Relaxed structures: HfZr4NbN6

In HfZr4NbN6, one N atom in 18 (site 6 of 6) was replaced by H, P or Se. All runs used one cell of 36 atoms, in which the atoms and the lattice relaxed.

HfZr4NbN6 (P3m1), relaxed in r2SCAN+SOC:
{"group": "P3m1", "cell": {"a": 3.216, "c": 15.728}, "sites": [["Hf", "1b", "1/3", "2/3", 0.4184], ["N", "1a", 0, 0, 0.5003], ["N", "1a", 0, 0, 0.9962], ["N", "1b", "1/3", "2/3", 0.1661], ["N", "1b", "1/3", "2/3", 0.6695], ["N", "1c", "2/3", "1/3", 0.3386], ["N", "1c", "2/3", "1/3", 0.8292], ["Nb", "1a", 0, 0, 0.749], ["Zr", "1a", 0, 0, 0.2505], ["Zr", "1b", "1/3", "2/3", 0.9115], ["Zr", "1c", "2/3", "1/3", 0.0823], ["Zr", "1c", "2/3", "1/3", 0.5883]]}

HfZr4NbN6 (P3m1), relaxed in HSE03:
{"group": "P3m1", "cell": {"a": 3.203, "c": 15.659}, "sites": [["Hf", "1b", "1/3", "2/3", 0.4185], ["N", "1a", 0, 0, 0.5013], ["N", "1a", 0, 0, 0.9959], ["N", "1b", "1/3", "2/3", 0.1659], ["N", "1b", "1/3", "2/3", 0.6698], ["N", "1c", "2/3", "1/3", 0.3377], ["N", "1c", "2/3", "1/3", 0.8294], ["Nb", "1a", 0, 0, 0.7493], ["Zr", "1a", 0, 0, 0.2501], ["Zr", "1b", "1/3", "2/3", 0.9113], ["Zr", "1c", "2/3", "1/3", 0.0821], ["Zr", "1c", "2/3", "1/3", 0.5888]]}

H substituting for N (site 6 of 6) in HfZr4NbN6 (P3m1), 1 in 18, relaxed in r2SCAN:
{"group": "P31m", "cell": {"a": 5.57, "c": 15.702}, "sites": [["H", "1a", 0, 0, 0.1732], ["Hf", "3c", 0, 0.6668, 0.5805], ["N", "1a", 0, 0, 0.6619], ["N", "2b", "1/3", "2/3", 0.1726], ["N", "2b", "1/3", "2/3", 0.6614], ["N", "3c", 0, 0.3336, 0.0025], ["N", "3c", 0, 0.3379, 0.4995], ["N", "3c", 0, 0.6614, 0.3288], ["N", "3c", 0, 0.6654, 0.8345], ["Nb", "3c", 0, 0.3138, 0.2492], ["Zr", "1a", 0, 0, 0.4165], ["Zr", "1a", 0, 0, 0.9157], ["Zr", "2b", "1/3", "2/3", 0.411], ["Zr", "2b", "1/3", "2/3", 0.9193], ["Zr", "3c", 0, 0.3342, 0.75], ["Zr", "3c", 0, 0.6687, 0.0896]]}

H substituting for N (site 6 of 6) in HfZr4NbN6 (P3m1), 1 in 18, relaxed in PBEsol:
{"group": "P31m", "cell": {"a": 5.531, "c": 15.59}, "sites": [["H", "1a", 0, 0, 0.1743], ["Hf", "3c", 0, 0.6667, 0.581], ["N", "1a", 0, 0, 0.6624], ["N", "2b", "1/3", "2/3", 0.1722], ["N", "2b", "1/3", "2/3", 0.6621], ["N", "3c", 0, 0.3325, 0.0032], ["N", "3c", 0, 0.3363, 0.4986], ["N", "3c", 0, 0.6661, 0.8343], ["N", "3c", 0, 0.6662, 0.3284], ["Nb", "3c", 0, 0.3257, 0.2507], ["Zr", "1a", 0, 0, 0.4149], ["Zr", "1a", 0, 0, 0.9169], ["Zr", "2b", "1/3", "2/3", 0.4107], ["Zr", "2b", "1/3", "2/3", 0.9193], ["Zr", "3c", 0, 0.3339, 0.7494], ["Zr", "3c", 0, 0.6643, 0.0886]]}

H substituting for N (site 6 of 6) in HfZr4NbN6 (P3m1), 1 in 18, relaxed in r2SCAN+SOC:
{"group": "P31m", "cell": {"a": 5.57, "c": 15.702}, "sites": [["H", "1a", 0, 0, 0.1732], ["Hf", "3c", 0, 0.6668, 0.5805], ["N", "1a", 0, 0, 0.6618], ["N", "2b", "1/3", "2/3", 0.1726], ["N", "2b", "1/3", "2/3", 0.6614], ["N", "3c", 0, 0.3336, 0.0025], ["N", "3c", 0, 0.3379, 0.4996], ["N", "3c", 0, 0.6615, 0.3289], ["N", "3c", 0, 0.6654, 0.8344], ["Nb", "3c", 0, 0.3141, 0.2493], ["Zr", "1a", 0, 0, 0.4165], ["Zr", "1a", 0, 0, 0.9157], ["Zr", "2b", "1/3", "2/3", 0.411], ["Zr", "2b", "1/3", "2/3", 0.9193], ["Zr", "3c", 0, 0.334, 0.7499], ["Zr", "3c", 0, 0.6686, 0.0896]]}

H substituting for N (site 6 of 6) in HfZr4NbN6 (P3m1), 1 in 18, relaxed in HSE06:
{"group": "P31m", "cell": {"a": 5.543, "c": 15.634}, "sites": [["H", "1a", 0, 0, 0.1739], ["Hf", "3c", 0, 0.6668, 0.5803], ["N", "1a", 0, 0, 0.6627], ["N", "2b", "1/3", "2/3", 0.1724], ["N", "2b", "1/3", "2/3", 0.6623], ["N", "3c", 0, 0.3334, 0.0027], ["N", "3c", 0, 0.3388, 0.4986], ["N", "3c", 0, 0.663, 0.3284], ["N", "3c", 0, 0.6649, 0.8347], ["Nb", "3c", 0, 0.3143, 0.2491], ["Zr", "1a", 0, 0, 0.4172], ["Zr", "1a", 0, 0, 0.9154], ["Zr", "2b", "1/3", "2/3", 0.4104], ["Zr", "2b", "1/3", "2/3", 0.9195], ["Zr", "3c", 0, 0.3341, 0.7504], ["Zr", "3c", 0, 0.6691, 0.0895]]}

H substituting for N (site 6 of 6) in HfZr4NbN6 (P3m1), 1 in 18, relaxed in HSE03:
{"group": "P31m", "cell": {"a": 5.546, "c": 15.635}, "sites": [["H", "1a", 0, 0, 0.1743], ["Hf", "3c", 0, 0.6667, 0.5805], ["N", "1a", 0, 0, 0.6626], ["N", "2b", "1/3", "2/3", 0.1723], ["N", "2b", "1/3", "2/3", 0.6622], ["N", "3c", 0, 0.3332, 0.0029], ["N", "3c", 0, 0.3383, 0.4985], ["N", "3c", 0, 0.6635, 0.3285], ["N", "3c", 0, 0.6654, 0.8346], ["Nb", "3c", 0, 0.3164, 0.2495], ["Zr", "1a", 0, 0, 0.4166], ["Zr", "1a", 0, 0, 0.9159], ["Zr", "2b", "1/3", "2/3", 0.4102], ["Zr", "2b", "1/3", "2/3", 0.9195], ["Zr", "3c", 0, 0.334, 0.7502], ["Zr", "3c", 0, 0.6678, 0.0894]]}

P substituting for N (site 6 of 6) in HfZr4NbN6 (P3m1), 1 in 18, relaxed in r2SCAN:
36
Lattice="0 5.6246 0 4.871 -2.8123 0 0 0 -15.9191" pbc="T T T"
N 3.243 -0.022 -15.866
N 1.633 2.834 -15.866
N 4.836 2.823 -15.866
Zr 1.613 0.941 -14.539
Zr 4.861 0.941 -14.526
Zr 3.237 3.753 -14.549
N 4.859 -0.933 -13.216
N 3.239 1.879 -13.216
N 1.613 4.689 -13.216
Zr 4.862 -2.807 -11.903
Zr 3.234 0.003 -11.903
Zr 1.615 2.813 -11.903
N 1.613 0.941 -10.524
N 4.861 0.941 -10.528
N 3.237 3.753 -10.531
Hf 1.618 -0.932 -9.272
Hf 4.86 -0.939 -9.272
Hf 3.233 1.881 -9.272
N 3.253 -0.004 -8.01
N 1.612 2.833 -8.01
N 4.846 2.805 -8.01
Zr 1.613 0.941 -6.645
Zr 4.861 0.941 -6.632
Zr 3.237 3.753 -6.575
N 4.76 -0.898 -5.357
N 3.319 1.947 -5.357
N 1.632 4.585 -5.357
Nb 0.268 0.042 -4.09
Nb 3.064 0.225 -4.09
Nb 1.508 2.555 -4.09
P 3.237 3.753 -2.825
N 4.861 0.941 -2.73
N 1.613 0.941 -2.582
Zr 3.244 1.79 -1.26
Zr 0.063 1.928 -1.26
Zr 1.534 4.729 -1.26

P substituting for N (site 6 of 6) in HfZr4NbN6 (P3m1), 1 in 18, relaxed in PBEsol:
36
Lattice="0 5.5854 0 4.8371 -2.7927 0 0 0 -15.776" pbc="T T T"
N 3.218 -0.024 -15.729
N 1.623 2.813 -15.729
N 4.802 2.806 -15.729
Zr 1.602 0.934 -14.41
Zr 4.827 0.934 -14.404
Zr 3.215 3.727 -14.423
N 4.827 -0.926 -13.099
N 3.216 1.864 -13.099
N 1.601 4.657 -13.099
Zr 4.827 -2.788 -11.794
Zr 3.213 0.003 -11.794
Zr 1.604 2.794 -11.794
N 1.602 0.934 -10.441
N 4.827 0.934 -10.44
N 3.215 3.727 -10.443
Hf 1.606 -0.923 -9.185
Hf 4.829 -0.933 -9.185
Hf 3.209 1.866 -9.185
N 3.223 -0.001 -7.92
N 1.602 2.805 -7.92
N 4.819 2.791 -7.92
Zr 1.602 0.934 -6.564
Zr 4.827 0.934 -6.57
Zr 3.215 3.727 -6.516
N 4.733 -0.911 -5.291
N 3.276 1.938 -5.291
N 1.635 4.568 -5.291
Nb 0.23 -0.002 -4.051
Nb 3.099 0.214 -4.051
Nb 1.477 2.591 -4.051
P 3.215 3.727 -2.797
N 4.827 0.934 -2.723
N 1.602 0.934 -2.609
Zr 3.216 1.776 -1.256
Zr 0.066 1.911 -1.256
Zr 1.524 4.7 -1.256

P substituting for N (site 6 of 6) in HfZr4NbN6 (P3m1), 1 in 18, relaxed in r2SCAN+SOC:
36
Lattice="0 5.6246 0 4.871 -2.8123 0 0 0 -15.918" pbc="T T T"
N 3.243 -0.022 -15.865
N 1.632 2.833 -15.865
N 4.836 2.823 -15.865
Zr 1.613 0.941 -14.538
Zr 4.861 0.941 -14.525
Zr 3.237 3.753 -14.547
N 4.859 -0.933 -13.214
N 3.239 1.879 -13.214
N 1.613 4.688 -13.214
Zr 4.862 -2.807 -11.901
Zr 3.234 0.003 -11.901
Zr 1.615 2.813 -11.901
N 1.613 0.941 -10.522
N 4.861 0.941 -10.526
N 3.237 3.753 -10.529
Hf 1.618 -0.932 -9.272
Hf 4.86 -0.94 -9.272
Hf 3.232 1.881 -9.272
N 3.253 -0.004 -8.01
N 1.612 2.833 -8.01
N 4.846 2.805 -8.01
Zr 1.613 0.941 -6.643
Zr 4.861 0.941 -6.634
Zr 3.237 3.753 -6.575
N 4.759 -0.896 -5.356
N 3.321 1.947 -5.356
N 1.632 4.583 -5.356
Nb 0.269 0.044 -4.091
Nb 3.062 0.224 -4.091
Nb 1.509 2.553 -4.091
P 3.237 3.753 -2.824
N 4.861 0.941 -2.733
N 1.613 0.941 -2.581
Zr 3.244 1.79 -1.26
Zr 0.062 1.928 -1.26
Zr 1.534 4.729 -1.26

P substituting for N (site 6 of 6) in HfZr4NbN6 (P3m1), 1 in 18, relaxed in HSE06:
36
Lattice="0 5.5997 0 4.8495 -2.7999 0 0 0 -15.8387" pbc="T T T"
N 3.23 -0.021 -15.794
N 1.624 2.822 -15.794
N 4.814 2.809 -15.794
Zr 1.606 0.936 -14.468
Zr 4.839 0.936 -14.457
Zr 3.223 3.736 -14.479
N 4.838 -0.929 -13.153
N 3.225 1.871 -13.153
N 1.606 4.667 -13.153
Zr 4.84 -2.794 -11.85
Zr 3.221 0.002 -11.85
Zr 1.608 2.802 -11.85
N 1.606 0.936 -10.481
N 4.839 0.936 -10.486
N 3.223 3.736 -10.49
Hf 1.611 -0.929 -9.224
Hf 4.838 -0.935 -9.224
Hf 3.219 1.874 -9.224
N 3.243 -0.006 -7.956
N 1.604 2.825 -7.956
N 4.821 2.79 -7.956
Zr 1.606 0.936 -6.61
Zr 4.839 0.936 -6.589
Zr 3.223 3.736 -6.527
N 4.735 -0.893 -5.318
N 3.307 1.942 -5.318
N 1.627 4.56 -5.318
Nb 0.275 0.045 -4.067
Nb 3.044 0.23 -4.067
Nb 1.5 2.535 -4.067
P 3.223 3.736 -2.816
N 4.839 0.936 -2.714
N 1.606 0.936 -2.565
Zr 3.228 1.783 -1.256
Zr 0.063 1.918 -1.256
Zr 1.528 4.709 -1.256

P substituting for N (site 6 of 6) in HfZr4NbN6 (P3m1), 1 in 18, relaxed in HSE03:
36
Lattice="0 5.6024 0 4.8519 -2.8012 0 0 0 -15.8418" pbc="T T T"
N 3.231 -0.021 -15.797
N 1.624 2.822 -15.797
N 4.818 2.811 -15.797
Zr 1.607 0.937 -14.471
Zr 4.842 0.937 -14.461
Zr 3.224 3.738 -14.483
N 4.84 -0.929 -13.156
N 3.226 1.871 -13.156
N 1.606 4.67 -13.156
Zr 4.842 -2.796 -11.851
Zr 3.222 0.003 -11.851
Zr 1.609 2.803 -11.851
N 1.607 0.937 -10.484
N 4.842 0.937 -10.488
N 3.224 3.738 -10.492
Hf 1.612 -0.929 -9.225
Hf 4.841 -0.936 -9.225
Hf 3.22 1.874 -9.225
N 3.242 -0.005 -7.956
N 1.605 2.824 -7.956
N 4.825 2.793 -7.956
Zr 1.607 0.937 -6.607
Zr 4.842 0.937 -6.593
Zr 3.224 3.738 -6.529
N 4.74 -0.896 -5.319
N 3.305 1.941 -5.319
N 1.628 4.567 -5.319
Nb 0.271 0.039 -4.066
Nb 3.053 0.229 -4.066
Nb 1.497 2.543 -4.066
P 3.224 3.738 -2.817
N 4.842 0.937 -2.72
N 1.607 0.937 -2.571
Zr 3.229 1.784 -1.258
Zr 0.062 1.918 -1.258
Zr 1.53 4.711 -1.258

Se substituting for N (site 6 of 6) in HfZr4NbN6 (P3m1), 1 in 18, relaxed in r2SCAN:
36
Lattice="0 5.6398 0 4.8842 -2.8199 0 0 0 -15.9801" pbc="T T T"
N 3.259 -0.058 -15.906
N 4.824 2.842 -15.906
N 1.67 2.856 -15.906
Zr 1.623 0.94 -14.573
Zr 4.879 0.94 -14.566
Zr 3.251 3.76 -14.636
N 4.875 -0.943 -13.259
N 3.25 1.885 -13.259
N 1.628 4.698 -13.259
Zr 4.881 -2.811 -11.949
Zr 3.243 -0.002 -11.949
Zr 1.629 2.814 -11.949
N 1.623 0.94 -10.576
N 4.879 0.94 -10.582
N 3.251 3.76 -10.585
Hf 4.872 -0.942 -9.328
Hf 3.253 1.887 -9.328
Hf 1.628 4.695 -9.328
N 4.876 -2.804 -8.07
N 3.238 -0.01 -8.07
N 1.638 2.814 -8.07
Zr 1.623 0.94 -6.707
Zr 4.879 0.94 -6.712
Zr 3.251 3.76 -6.615
N 4.835 -1.061 -5.391
N 1.75 -0.918 -5.391
N 3.169 1.979 -5.391
Nb 3.423 0.282 -4.186
Nb 1.293 2.828 -4.186
Nb 0.153 5.35 -4.186
N 1.623 0.94 -2.78
Se 3.251 3.76 -2.816
N 4.879 0.94 -2.634
Zr 1.47 -0.833 -1.203
Zr 3.235 1.694 -1.203
Zr 0.164 1.959 -1.203

Se substituting for N (site 6 of 6) in HfZr4NbN6 (P3m1), 1 in 18, relaxed in PBEsol:
36
Lattice="0 5.5989 0 4.8488 -2.7994 0 0 0 -15.8406" pbc="T T T"
N 3.231 -0.053 -15.775
N 1.655 2.829 -15.775
N 4.796 2.823 -15.775
Zr 3.227 3.733 -14.507
Zr 1.611 0.933 -14.447
Zr 4.844 0.933 -14.445
N 4.841 -0.936 -13.146
N 3.226 1.87 -13.146
N 1.615 4.665 -13.146
Zr 4.842 -2.795 -11.845
Zr 3.224 -0.004 -11.845
Zr 1.616 2.798 -11.845
N 1.611 0.933 -10.493
N 4.844 0.933 -10.5
N 3.227 3.733 -10.498
Hf 4.839 -0.932 -9.241
Hf 3.231 1.87 -9.241
Hf 1.613 4.661 -9.241
N 4.841 -2.792 -7.983
N 3.222 -0.006 -7.983
N 1.619 2.798 -7.983
Zr 1.611 0.933 -6.647
Zr 4.844 0.933 -6.64
Zr 3.227 3.733 -6.565
N 4.781 -1.041 -5.325
N 1.736 -0.934 -5.325
N 3.165 1.974 -5.325
Nb 3.353 0.283 -4.14
Nb 1.304 2.766 -4.14
Nb 0.177 5.349 -4.14
N 1.611 0.933 -2.765
Se 3.227 3.733 -2.808
N 4.844 0.933 -2.645
Zr 1.467 -0.84 -1.205
Zr 3.219 1.695 -1.205
Zr 0.148 1.945 -1.205

Se substituting for N (site 6 of 6) in HfZr4NbN6 (P3m1), 1 in 18, relaxed in r2SCAN+SOC:
36
Lattice="0 5.639 0 4.8835 -2.8195 0 0 0 -15.9797" pbc="T T T"
N 3.258 -0.058 -15.906
N 4.824 2.842 -15.906
N 1.669 2.856 -15.906
Zr 1.623 0.94 -14.572
Zr 4.878 0.94 -14.566
Zr 3.25 3.759 -14.635
N 4.874 -0.943 -13.258
N 3.25 1.885 -13.258
N 1.627 4.697 -13.258
Zr 4.88 -2.811 -11.948
Zr 3.242 -0.002 -11.948
Zr 1.629 2.814 -11.948
N 1.623 0.94 -10.574
N 4.878 0.94 -10.581
N 3.25 3.759 -10.583
Hf 4.871 -0.942 -9.328
Hf 3.252 1.887 -9.328
Hf 1.628 4.694 -9.328
N 4.876 -2.803 -8.071
N 3.238 -0.01 -8.071
N 1.638 2.814 -8.071
Zr 1.623 0.94 -6.707
Zr 4.878 0.94 -6.712
Zr 3.25 3.759 -6.616
N 4.834 -1.061 -5.391
N 1.749 -0.918 -5.391
N 3.168 1.978 -5.391
Nb 3.422 0.282 -4.186
Nb 1.293 2.827 -4.186
Nb 0.153 5.349 -4.186
N 1.623 0.94 -2.78
Se 3.25 3.759 -2.816
N 4.878 0.94 -2.634
Zr 1.47 -0.833 -1.203
Zr 3.234 1.694 -1.203
Zr 0.164 1.958 -1.203

Se substituting for N (site 6 of 6) in HfZr4NbN6 (P3m1), 1 in 18, relaxed in HSE06:
36
Lattice="0 5.6142 0 4.8621 -2.8071 0 0 0 -15.8941" pbc="T T T"
N 3.243 -0.055 -15.829
N 1.66 2.84 -15.829
N 4.806 2.829 -15.829
Zr 3.236 3.743 -14.563
Zr 1.616 0.936 -14.503
Zr 4.857 0.936 -14.492
N 4.852 -0.939 -13.193
N 3.236 1.877 -13.193
N 1.621 4.676 -13.193
Zr 4.861 -2.796 -11.892
Zr 3.224 -0.002 -11.892
Zr 1.624 2.798 -11.892
N 1.616 0.936 -10.53
N 4.857 0.936 -10.536
N 3.236 3.743 -10.54
Hf 4.851 -0.94 -9.277
Hf 3.235 1.879 -9.277
Hf 1.622 4.675 -9.277
N 4.855 -2.787 -8.015
N 3.219 -0.012 -8.015
N 1.634 2.798 -8.015
Zr 1.616 0.936 -6.655
Zr 4.857 0.936 -6.674
Zr 3.236 3.743 -6.566
N 4.81 -1.057 -5.351
N 1.743 -0.915 -5.351
N 3.155 1.972 -5.351
Nb 3.411 0.281 -4.156
Nb 1.284 2.818 -4.156
Nb 0.151 5.322 -4.156
N 1.616 0.936 -2.756
Se 3.236 3.743 -2.808
N 4.857 0.936 -2.615
Zr 1.468 -0.833 -1.2
Zr 3.221 1.692 -1.2
Zr 0.158 1.948 -1.2

Se substituting for N (site 6 of 6) in HfZr4NbN6 (P3m1), 1 in 18, relaxed in HSE03:
36
Lattice="0 5.6167 0 4.8642 -2.8083 0 0 0 -15.9005" pbc="T T T"
N 3.243 -0.054 -15.835
N 1.66 2.84 -15.835
N 4.81 2.83 -15.835
Zr 3.238 3.744 -14.569
Zr 1.616 0.936 -14.506
Zr 4.859 0.936 -14.499
N 4.855 -0.939 -13.198
N 3.237 1.878 -13.198
N 1.621 4.678 -13.198
Zr 4.861 -2.799 -11.896
Zr 3.229 -0.003 -11.896
Zr 1.623 2.802 -11.896
N 1.616 0.936 -10.535
N 4.859 0.936 -10.541
N 3.238 3.744 -10.544
Hf 4.852 -0.939 -9.28
Hf 3.238 1.88 -9.28
Hf 1.622 4.676 -9.28
N 4.857 -2.79 -8.017
N 3.223 -0.011 -8.017
N 1.633 2.801 -8.017
Zr 1.616 0.936 -6.662
Zr 4.859 0.936 -6.674
Zr 3.238 3.744 -6.57
N 4.811 -1.054 -5.353
N 1.742 -0.919 -5.353
N 3.16 1.973 -5.353
Nb 3.405 0.283 -4.156
Nb 1.287 2.812 -4.156
Nb 0.156 5.33 -4.156
N 1.616 0.936 -2.761
Se 3.238 3.744 -2.812
N 4.859 0.936 -2.622
Zr 1.468 -0.835 -1.202
Zr 3.224 1.694 -1.202
Zr 0.156 1.95 -1.202
